Relaxed structures: In7P3As4

One point defect at a time was put into In7P3As4: P vacancy (site 1 of 3); In vacancy (site 2 of 7); In vacancy (site 4 of 7). The perfect cell has 42 atoms. Its lattice was held, and the atoms relaxed.

In7P3As4 (R3m), relaxed in r2SCAN:
{"group": "R3m", "cell": {"a": 4.258, "c": 72.995}, "sites": [["As", "3a", 0, 0, 0.2856], ["As", "3a", 0, 0, 0.4292], ["As", "3a", 0, 0, 0.7139], ["As", "3a", 0, 0, 0.8574], ["In", "3a", 0, 0, 0.0347], ["In", "3a", 0, 0, 0.1782], ["In", "3a", 0, 0, 0.3218], ["In", "3a", 0, 0, 0.4654], ["In", "3a", 0, 0, 0.6064], ["In", "3a", 0, 0, 0.75], ["In", "3a", 0, 0, 0.8936], ["P", "3a", 0, 0, 0.1432], ["P", "3a", 0, 0, 0.5714], ["P", "3a", 0, 0, 0.9996]]}

In7P3As4 (R3m), relaxed in PBEsol:
{"group": "R3m", "cell": {"a": 4.242, "c": 72.677}, "sites": [["As", "3a", 0, 0, 0.2856], ["As", "3a", 0, 0, 0.4292], ["As", "3a", 0, 0, 0.7138], ["As", "3a", 0, 0, 0.8574], ["In", "3a", 0, 0, 0.0345], ["In", "3a", 0, 0, 0.1782], ["In", "3a", 0, 0, 0.3218], ["In", "3a", 0, 0, 0.4655], ["In", "3a", 0, 0, 0.6063], ["In", "3a", 0, 0, 0.75], ["In", "3a", 0, 0, 0.8936], ["P", "3a", 0, 0, 0.1431], ["P", "3a", 0, 0, 0.5713], ["P", "3a", 0, 0, 0.9995]]}

A neutral P vacancy (site 1 of 3) in In7P3As4 (R3m), 42-atom cell, relaxed in r2SCAN:
41
Lattice="0 7.3759 0 6.3877 -3.688 0 -2.1292 -1.2293 -24.3316" pbc="T T T"
P 2.171 -1.218 -24.325
P 0.031 2.489 -24.325
In 4.194 2.421 -22.381
In 2.1 -1.254 -21.771
In -0.036 2.446 -21.771
As -0.138 -0.08 -21.037
As 4.224 0.09 -21
As 2.19 3.613 -21
In -0.064 -0.037 -18.372
In 4.244 0.046 -18.344
In 2.162 3.653 -18.344
As 4.248 -2.433 -17.408
As 2.079 1.2 -17.41
As 0.017 4.895 -17.408
In 4.251 -2.457 -14.746
In 2.112 1.219 -14.749
In -0.002 4.91 -14.746
P 2.121 -1.234 -13.9
P -0.008 2.454 -13.9
P 4.249 2.453 -13.921
In 2.124 -1.23 -11.325
In -0.003 2.454 -11.325
In 4.257 2.458 -11.339
As -0.005 -0.003 -10.376
As 4.256 0 -10.391
As 2.128 3.686 -10.391
In 0.004 0.002 -7.71
In 4.261 0.003 -7.732
In 2.133 3.689 -7.732
P 4.255 -2.454 -6.886
P 2.143 1.237 -6.885
P 0.002 4.912 -6.886
In 4.266 -2.471 -4.305
In 2.167 1.251 -4.303
In -0.007 4.93 -4.305
As 2.118 -1.207 -3.381
As 0.014 2.438 -3.381
As 4.297 2.481 -3.297
In 2.12 -1.157 -0.72
In 0.058 2.415 -0.72
In 4.438 2.563 -0.593

A neutral P vacancy (site 1 of 3) in In7P3As4 (R3m), 42-atom cell, relaxed in PBEsol:
41
Lattice="0 7.3473 0 6.3629 -3.6736 0 -2.121 -1.2245 -24.2258" pbc="T T T"
P 2.158 -1.216 -24.223
P 0.026 2.476 -24.223
In 4.2 2.425 -22.342
In 2.101 -1.243 -21.681
In -0.026 2.441 -21.681
As -0.136 -0.079 -20.951
As 4.219 0.113 -20.928
As 2.207 3.597 -20.928
In -0.058 -0.034 -18.297
In 4.238 0.059 -18.278
In 2.17 3.641 -18.278
As 4.24 -2.411 -17.338
As 2.078 1.199 -17.34
As 0.032 4.878 -17.338
In 4.238 -2.443 -14.684
In 2.108 1.217 -14.686
In 0.003 4.892 -14.684
P 4.237 2.446 -13.867
P 2.116 -1.226 -13.841
P -0.004 2.446 -13.841
In 2.114 -1.225 -11.276
In -0.003 2.443 -11.276
In 4.241 2.448 -11.294
As -0.007 -0.004 -10.325
As 4.239 0 -10.343
As 2.12 3.671 -10.343
In -0.004 -0.002 -7.665
In 4.239 0 -7.691
In 2.119 3.671 -7.691
P 2.128 1.229 -6.852
P 4.23 -2.446 -6.848
P -0.004 4.887 -6.848
In 4.24 -2.463 -4.276
In 2.142 1.237 -4.281
In -0.013 4.904 -4.276
As 2.099 -1.206 -3.345
As 0.004 2.421 -3.345
As 4.267 2.464 -3.282
In 2.075 -1.14 -0.685
In 0.051 2.367 -0.685
In 4.416 2.549 -0.595

A neutral In vacancy (site 2 of 7) in In7P3As4 (R3m), 42-atom cell, spin-polarized, relaxed in r2SCAN:
41
Lattice="0 7.3759 0 6.3877 -3.688 0 -2.1292 -1.2293 -24.3316" pbc="T T T"
In 2.131 -1.219 -21.864
In -0.006 2.455 -21.865
In 4.268 2.455 -21.864
As 0.001 0.001 -20.906
As 4.26 0.001 -20.906
As 2.131 3.689 -20.929
In 0 0 -18.266
In 4.259 0 -18.266
In 2.13 3.688 -18.282
As 4.256 -2.46 -17.332
As 2.129 1.232 -17.334
As 0.003 4.916 -17.334
In 4.256 -2.46 -14.677
In 2.128 1.23 -14.678
In 0 4.916 -14.678
P 2.127 -1.229 -13.854
P -0.002 2.457 -13.854
P 4.258 2.456 -13.854
In 2.128 -1.23 -11.277
In -0.004 2.456 -11.277
In 4.257 2.458 -11.277
As -0.005 0 -10.351
As 4.256 -0.004 -10.351
As 2.129 3.688 -10.355
In 0.021 -0.014 -7.675
In 4.257 0.026 -7.675
In 2.104 3.674 -7.679
P 4.256 -2.46 -6.995
P 2.127 1.229 -6.871
P -0.001 4.916 -6.871
In 2.129 1.235 -4.267
In 0.005 4.914 -4.267
As 2.389 -1.375 -3.59
As -0.262 2.307 -3.588
As 4.263 2.757 -3.59
In 2.15 -1.238 -0.953
In -0.014 2.45 -0.953
In 4.261 2.481 -0.953
P 0.016 -0.006 -0.086
P 4.261 0.017 -0.086
P 2.12 3.682 -0.086

A neutral In vacancy (site 2 of 7) in In7P3As4 (R3m), 42-atom cell, spin-polarized, relaxed in PBEsol:
41
Lattice="0 7.3473 0 6.3629 -3.6736 0 -2.121 -1.2245 -24.2258" pbc="T T T"
In 2.12 -1.215 -21.82
In -0.011 2.443 -21.82
In 4.25 2.444 -21.82
As 2.12 3.673 -20.871
As -0.001 -0.001 -20.844
As 4.241 -0.001 -20.844
In -0.001 0 -18.204
In 4.242 -0.001 -18.204
In 2.122 3.674 -18.225
As 4.239 -2.451 -17.255
As 2.121 1.229 -17.26
As 0.003 4.896 -17.26
In 4.242 -2.449 -14.593
In 2.122 1.227 -14.6
In 0.002 4.898 -14.6
P 2.119 -1.222 -13.773
P 4.243 2.446 -13.773
P 0.003 2.451 -13.772
In 2.122 -1.223 -11.193
In 0.001 2.45 -11.192
In 4.244 2.45 -11.193
As -0.006 0.004 -10.256
As 4.243 -0.007 -10.256
As 2.13 3.679 -10.256
In 4.244 -0.065 -7.565
In -0.055 0.034 -7.565
In 2.181 3.708 -7.563
P 2.123 1.225 -6.862
P 0.002 4.899 -6.862
P 4.245 -2.447 -6.609
In 2.119 1.227 -4.27
In 0.001 4.895 -4.27
As 6.029 -1.417 -3.65
As 2.445 -1.411 -3.646
As 4.243 2.823 -3.646
In 2.14 -1.238 -1.012
In -0.023 2.436 -1.014
In 4.24 2.473 -1.012
P 0.014 -0.01 -0.141
P 4.24 0.017 -0.141
P 2.103 3.663 -0.141

A neutral In vacancy (site 4 of 7) in In7P3As4 (R3m), 42-atom cell, spin-polarized, relaxed in r2SCAN:
41
Lattice="0 7.3759 0 6.3877 -3.688 0 -2.1292 -1.2293 -24.3316" pbc="T T T"
In 2.128 -1.229 -21.796
In 0 2.457 -21.796
In 4.256 2.457 -21.792
As 0 0 -20.86
As 4.259 -0.003 -20.859
As 2.127 3.689 -20.859
In 0.001 0.001 -18.205
In 4.258 0 -18.204
In 2.129 3.688 -18.204
As 4.26 -2.464 -17.28
As 2.134 1.232 -17.277
As -0.004 4.921 -17.28
In 4.263 -2.449 -14.601
In 2.127 1.228 -14.597
In 0.01 4.916 -14.601
P 4.265 2.462 -13.855
P 2.135 -1.228 -13.817
P 0.004 2.463 -13.817
In 2.132 -1.239 -11.223
In -0.007 2.466 -11.223
As -0.198 -0.114 -10.503
As 4.256 0.261 -10.513
As 2.354 3.556 -10.513
In -0.019 -0.011 -7.863
In 4.255 0.015 -7.877
In 2.141 3.677 -7.877
P 4.254 -2.448 -7.009
P 2.118 1.223 -7.01
P 0.007 4.909 -7.009
In 4.255 -2.453 -4.454
In 2.12 1.224 -4.454
In 0.003 4.911 -4.454
As 2.126 -1.23 -3.503
As -0.003 2.456 -3.503
As 4.256 2.457 -3.521
In 2.127 -1.23 -0.86
In -0.002 2.457 -0.86
In 4.257 2.458 -0.872
P -0.003 -0.001 -0.029
P 4.257 0.001 -0.033
P 2.13 3.686 -0.033

A neutral In vacancy (site 4 of 7) in In7P3As4 (R3m), 42-atom cell, spin-polarized, relaxed in PBEsol (doubtful):
41
Lattice="0 7.3473 0 6.3629 -3.6736 0 -2.121 -1.2245 -24.2258" pbc="T T T"
In 2.121 -1.222 -21.705
In 0.002 2.448 -21.705
In 4.241 2.449 -21.697
As 0.002 0.001 -20.749
As 4.243 -0.004 -20.749
As 2.118 3.676 -20.749
In 0.002 0.001 -18.089
In 4.244 0 -18.09
In 2.122 3.675 -18.09
As 4.243 -2.457 -17.149
As 2.13 1.23 -17.149
As -0.006 4.903 -17.149
In 4.244 -2.515 -14.454
In 2.181 1.259 -14.452
In -0.057 4.933 -14.454
P 2.122 -1.224 -13.754
P 0.001 2.45 -13.754
P 4.244 2.451 -13.498
In 2.12 -1.222 -11.158
In 0.002 2.447 -11.158
As -0.331 -0.191 -10.539
As 4.243 0.374 -10.536
As 2.445 3.488 -10.536
In -0.023 -0.013 -7.902
In 4.241 0.023 -7.901
In 2.141 3.661 -7.901
P 4.241 -2.432 -7.033
P 2.103 1.214 -7.033
P 0.014 4.889 -7.033
In 4.241 -2.44 -4.484
In 2.111 1.219 -4.484
In 0.008 4.893 -4.484
As 2.12 -1.225 -3.518
As -0.001 2.448 -3.518
As 4.241 2.448 -3.543
In 2.12 -1.224 -0.874
In 0 2.448 -0.874
In 4.243 2.45 -0.892
P -0.002 -0.001 -0.039
P 4.242 0.003 -0.044
P 2.123 3.672 -0.044
